Be4Se3S5 (P1)

Be4Se3S5 was built from BaSe2 (C2/c) by replacing 62.5% of the Se by S in an ordered pattern, then replacing Ba by Be.

How was it computed?
r2SCAN: meta-GGA DFT (our DFT code), gave the structure
HSE06@PBE: hybrid DFT (GPAW), at the r2SCAN geometry

Computing times, on virtual CPUs of a shared Intel Xeon (Granite Rapids) server
Method | k-points | One run
r2SCAN (our DFT code) | 8×5×5 | 3.3 min on 2 CPUs
r2SCAN (VASP) | 8×5×5 | not given
r2SCAN+D3(BJ)-ATM (our DFT code) | 8×5×5 | 5.6 min on 1 CPU
HSE06@PBE (GPAW) | 4×3×3 | not given
One run is the wall time to compute the 12-atom cell from scratch, at fixed geometry with those k-points, plus any analysis of its bands, orbitals and charges, which differs between methods.

An atom moved by 1.0 Å as the cell relaxed, so its bonds may not be those that it was built with. The cell's proportions changed by 47% as it relaxed. The formation energy's elemental references include the S8 molecule. In r2SCAN, the conduction edge lies off the points of symmetry and was only roughly located, which at times puts the electron mass 10% or more off.

Where are the atoms?
data_Be4Se3S5
_symmetry_space_group_name_H-M 'P1'
_symmetry_Int_Tables_number 1
_cell_length_a 3.587
_cell_length_b 7.093
_cell_length_c 9.41
_cell_angle_alpha 73.92
_cell_angle_beta 89.7
_cell_angle_gamma 89.74
loop_
_atom_site_label
_atom_site_fract_x
_atom_site_fract_y
_atom_site_fract_z
Se1 0.9982 0.8246 0.6409
Se2 0.1362 0.3591 0.1369
S1 0.6007 0.6219 0.3706
S2 0.4998 0.1969 0.8491
S3 0.3924 0.3749 0.6326
Se3 0.49 0.8231 0.1428
S4 0.9915 0.1847 0.3714
S5 0.9132 0.6202 0.8722
Be1 0.4986 0.6796 0.573
Be2 0.995 0.3187 0.9109
Be3 0.4916 0.316 0.4261
Be4 0.9929 0.6802 0.0735

What does the calculation predict?
Property | Method and value
Band gap (eV) | r2SCAN gives 0.99, HSE06@PBE gives 1.55
Formation energy (eV/atom) | r2SCAN gives −0.484
Volume per atom (Å³) | r2SCAN gives 19.17
Harmonic-mean electron mass (m_e) | r2SCAN gives 0.377

In r2SCAN the gap is indirect; the valence edge is mainly S p and Se p; the conduction edge is mainly Se p and S p. In VASP, r2SCAN gives a harmonic-mean electron mass of 0.414 m_e. LDA in our DFT code disagrees on the volume per atom, giving 17.55 Å³. The machine-learned potential MACE-MPA-0 has no result, as it relaxes the crystal to another structure.